Relaxed structures: AuAg3

Films of AuAg3 with (010) faces were cut to different thicknesses. Each has the bulk's composition, and bare surfaces. Indices refer to the conventional cell of the ordered crystal (C2/m). On the cubic axes of the simpler crystal in which Ag and Au aren't told apart, (010) is of the type {110}. The in-plane lattice was held at the bulk's, and all atoms relaxed.

AuAg3 (C2/m), relaxed in r2SCAN:
{"group": "C2/m", "cell": {"a": 9.613, "b": 2.9, "c": 5.043, "beta": 99.6}, "sites": [["Ag", "2a", 0, 0, 0], ["Ag", "4i", 0.2492, 0, 0.7504], ["Au", "2d", 0, 0.5, 0.5]]}

AuAg3 (C2/m), relaxed in PBEsol:
{"group": "C2/m", "cell": {"a": 9.498, "b": 2.861, "c": 4.989, "beta": 99.59}, "sites": [["Ag", "2a", 0, 0, 0], ["Ag", "4i", 0.2494, 0, 0.7504], ["Au", "2d", 0, 0.5, 0.5]]}

AuAg3 (C2/m), relaxed in r2SCAN+D3(BJ):
{"group": "C2/m", "cell": {"a": 9.541, "b": 2.876, "c": 5.008, "beta": 99.58}, "sites": [["Ag", "2a", 0, 0, 0], ["Ag", "4i", 0.2494, 0, 0.7506], ["Au", "2d", 0, 0.5, 0.5]]}

The (010) surface of AuAg3 (C2/m), 4.3 Å film, relaxed in r2SCAN:
12
Lattice="5.0425 -0.0013 0 -1.6019 9.4787 0 0 0 15.8615" pbc="T T F"
Au 2.521 -0.001 6.513
Ag 0.936 2.374 6.526
Ag -0.801 4.739 6.543
Ag 2.505 7.103 6.526
Ag 0 0 7.931
Ag 3.428 2.354 7.931
Au 1.72 4.739 7.931
Ag 0.012 7.123 7.931
Au 2.521 -0.001 9.349
Ag 0.936 2.374 9.336
Ag -0.801 4.739 9.319
Ag 2.505 7.103 9.336

The (010) surface of AuAg3 (C2/m), 4.3 Å film, relaxed in PBEsol:
12
Lattice="4.9894 0 0 -1.5825 9.3657 0 0 0 15.8615" pbc="T T F"
Au 2.495 0 6.536
Ag 0.913 2.344 6.543
Ag 2.494 7.021 6.543
Ag -0.791 4.683 6.558
Ag 0 0 7.931
Ag 3.383 2.33 7.931
Au 1.703 4.683 7.931
Ag 0.023 7.036 7.931
Au 2.495 0 9.326
Ag 0.913 2.344 9.319
Ag -0.791 4.683 9.303
Ag 2.494 7.021 9.319

The (010) surface of AuAg3 (C2/m), 4.3 Å film, relaxed in r2SCAN+D3(BJ):
12
Lattice="5.0073 0.0004 0 -1.5874 9.4075 0 0 0 15.8615" pbc="T T F"
Au 2.504 0 6.506
Ag 0.924 2.359 6.516
Ag -0.794 4.704 6.534
Ag 2.496 7.049 6.516
Ag 0 0 7.931
Ag 3.401 2.339 7.931
Au 1.71 4.704 7.931
Ag 0.019 7.069 7.931
Ag 0.924 2.359 9.346
Ag -0.794 4.704 9.328
Ag 2.496 7.049 9.346
Au 2.504 0 9.356

The (010) surface of AuAg3 (C2/m), 5.7 Å film, relaxed in r2SCAN:
16
Lattice="5.0425 -0.0013 0 -1.6019 9.4787 0 0 0 17.2923" pbc="T T F"
Ag 0.883 2.339 6.559
Ag -0.801 4.739 6.57
Ag 2.558 7.138 6.559
Au 2.521 -0.001 6.671
Au 1.72 4.739 7.72
Ag 0 0 7.871
Ag 3.398 2.371 7.857
Ag 0.043 7.106 7.857
Ag 0.844 2.367 9.435
Ag -0.801 4.739 9.422
Ag 2.597 7.111 9.435
Au 2.521 -0.001 9.573
Au 1.72 4.739 10.621
Ag 0 0 10.723
Ag 3.359 2.399 10.733
Ag 0.082 7.078 10.733

The (010) surface of AuAg3 (C2/m), 5.7 Å film, relaxed in PBEsol:
16
Lattice="4.9894 0 0 -1.5825 9.3657 0 0 0 17.2923" pbc="T T F"
Ag 0.872 2.316 6.582
Ag -0.791 4.683 6.594
Ag 2.535 7.049 6.582
Au 2.495 0 6.678
Au 1.703 4.683 7.763
Ag 0 0 7.88
Ag 3.359 2.343 7.871
Ag 0.048 7.023 7.871
Ag 0.839 2.34 9.421
Ag -0.791 4.683 9.413
Ag 2.568 7.026 9.421
Au 2.495 0 9.529
Au 1.703 4.683 10.615
Ag 0 0 10.698
Ag 3.327 2.366 10.71
Ag 0.08 6.999 10.71

The (010) surface of AuAg3 (C2/m), 5.7 Å film, relaxed in r2SCAN+D3(BJ):
16
Lattice="5.0073 0.0004 0 -1.5874 9.4075 0 0 0 17.2923" pbc="T T F"
Ag 0.873 2.324 6.545
Ag 2.547 7.084 6.545
Au 2.504 0 6.645
Ag -0.794 4.704 6.559
Au 1.71 4.704 7.738
Ag 0 0 7.875
Ag 3.372 2.353 7.863
Ag 0.048 7.055 7.863
Ag 0.842 2.352 9.429
Ag -0.794 4.704 9.417
Ag 2.578 7.056 9.429
Au 2.504 0 9.554
Au 1.71 4.704 10.648
Ag 0 0 10.733
Ag 3.34 2.38 10.748
Ag 0.079 7.028 10.748

The (010) surface of AuAg3 (C2/m), 7.2 Å film, relaxed in r2SCAN:
20
Lattice="5.0425 -0.0013 0 -1.6019 9.4787 0 0 0 18.7231" pbc="T T F"
Ag 0.891 2.356 6.528
Ag 2.549 7.122 6.528
Au 2.521 -0.001 6.558
Ag -0.801 4.739 6.568
Au 1.72 4.739 7.824
Ag 0 0 7.876
Ag 3.4 2.365 7.87
Ag 0.04 7.113 7.87
Au 2.521 -0.001 9.362
Ag 0.867 2.398 9.362
Ag -0.801 4.739 9.362
Ag 2.574 7.079 9.362
Ag 0 0 10.847
Ag 3.4 2.365 10.853
Au 1.72 4.739 10.9
Ag 0.04 7.113 10.853
Au 2.521 -0.001 12.165
Ag 0.891 2.356 12.195
Ag -0.801 4.739 12.155
Ag 2.549 7.122 12.195

The (010) surface of AuAg3 (C2/m), 7.2 Å film, relaxed in PBEsol:
20
Lattice="4.9894 0 0 -1.5825 9.3657 0 0 0 18.7231" pbc="T T F"
Au 2.495 0 6.594
Ag 0.883 2.332 6.563
Ag -0.791 4.683 6.596
Ag 2.524 7.033 6.563
Ag 0 0 7.895
Ag 3.363 2.339 7.893
Au 1.703 4.683 7.863
Ag 0.044 7.027 7.893
Au 2.495 0 9.362
Ag 0.856 2.362 9.362
Ag -0.791 4.683 9.362
Ag 2.551 7.004 9.362
Ag 0 0 10.828
Ag 3.363 2.339 10.83
Ag 0.044 7.027 10.83
Au 1.703 4.683 10.86
Au 2.495 0 12.129
Ag -0.791 4.683 12.127
Ag 0.883 2.332 12.16
Ag 2.524 7.033 12.16

The (010) surface of AuAg3 (C2/m), 7.2 Å film, relaxed in r2SCAN+D3(BJ):
20
Lattice="5.0073 0.0004 0 -1.5874 9.4075 0 0 0 18.7231" pbc="T T F"
Au 2.504 0 6.548
Ag 0.884 2.342 6.519
Ag 2.536 7.066 6.519
Ag -0.794 4.704 6.559
Au 1.71 4.704 7.834
Ag 0 0 7.881
Ag 3.376 2.348 7.877
Ag 0.044 7.06 7.877
Au 2.504 0 9.362
Ag 0.86 2.378 9.362
Ag -0.794 4.704 9.362
Ag 2.559 7.03 9.362
Ag 0 0 10.842
Ag 3.376 2.348 10.846
Ag 0.044 7.06 10.846
Au 1.71 4.704 10.889
Au 2.504 0 12.175
Ag 0.884 2.342 12.204
Ag -0.794 4.704 12.165
Ag 2.536 7.066 12.204

The (010) surface of AuAg3 (C2/m), 8.6 Å film, relaxed in r2SCAN:
24
Lattice="5.0425 -0.0013 0 -1.6019 9.4787 0 0 0 20.1539" pbc="T T F"
Ag 0.895 2.36 6.524
Ag 2.545 7.118 6.524
Au 2.521 -0.001 6.59
Ag -0.801 4.739 6.571
Ag 0 0 7.838
Au 1.72 4.739 7.808
Ag 3.405 2.365 7.852
Ag 0.036 7.112 7.852
Au 2.521 -0.001 9.417
Ag 0.859 2.376 9.364
Ag -0.801 4.739 9.389
Ag 2.582 7.102 9.364
Au 1.72 4.739 10.737
Ag 0 0 10.764
Ag 3.383 2.362 10.789
Ag 0.058 7.115 10.789
Au 2.521 -0.001 12.346
Ag 0.836 2.373 12.301
Ag -0.801 4.739 12.316
Ag 2.604 7.105 12.301
Ag 0 0 13.583
Ag 3.346 2.378 13.63
Au 1.72 4.739 13.564
Ag 0.094 7.099 13.63

The (010) surface of AuAg3 (C2/m), 8.6 Å film, relaxed in PBEsol:
24
Lattice="4.9894 0 0 -1.5825 9.3657 0 0 0 20.1539" pbc="T T F"
Au 2.495 0 6.626
Ag 0.883 2.334 6.566
Ag -0.791 4.683 6.604
Ag 2.524 7.032 6.566
Au 1.703 4.683 7.849
Ag 0 0 7.869
Ag 3.366 2.339 7.882
Ag 0.041 7.027 7.882
Au 2.495 0 9.418
Ag 0.851 2.346 9.373
Ag -0.791 4.683 9.393
Ag 2.556 7.019 9.373
Au 1.703 4.683 10.736
Ag 0 0 10.761
Ag 3.348 2.337 10.781
Ag 0.059 7.029 10.781
Au 2.495 0 12.305
Ag 0.832 2.344 12.272
Ag -0.791 4.683 12.285
Ag 2.575 7.022 12.272
Ag 0 0 13.55
Au 1.703 4.683 13.528
Ag 3.315 2.349 13.588
Ag 0.092 7.016 13.588

The (010) surface of AuAg3 (C2/m), 8.6 Å film, relaxed in r2SCAN+D3(BJ):
24
Lattice="5.0073 0.0004 0 -1.5874 9.4075 0 0 0 20.1539" pbc="T T F"
Ag 0.886 2.343 6.52
Ag 2.534 7.065 6.52
Au 2.504 0 6.578
Ag -0.794 4.704 6.564
Au 1.71 4.704 7.821
Ag 0 0 7.85
Ag 3.38 2.349 7.862
Ag 0.04 7.059 7.862
Au 2.504 0 9.411
Ag 0.853 2.358 9.364
Ag -0.794 4.704 9.387
Ag 2.567 7.05 9.364
Au 1.71 4.704 10.743
Ag 0 0 10.767
Ag 3.36 2.346 10.789
Ag 0.059 7.062 10.789
Au 2.504 0 12.333
Ag 0.834 2.355 12.292
Ag -0.794 4.704 12.303
Ag 2.586 7.053 12.292
Ag 0 0 13.59
Ag 3.327 2.361 13.634
Au 1.71 4.704 13.576
Ag 0.092 7.047 13.634
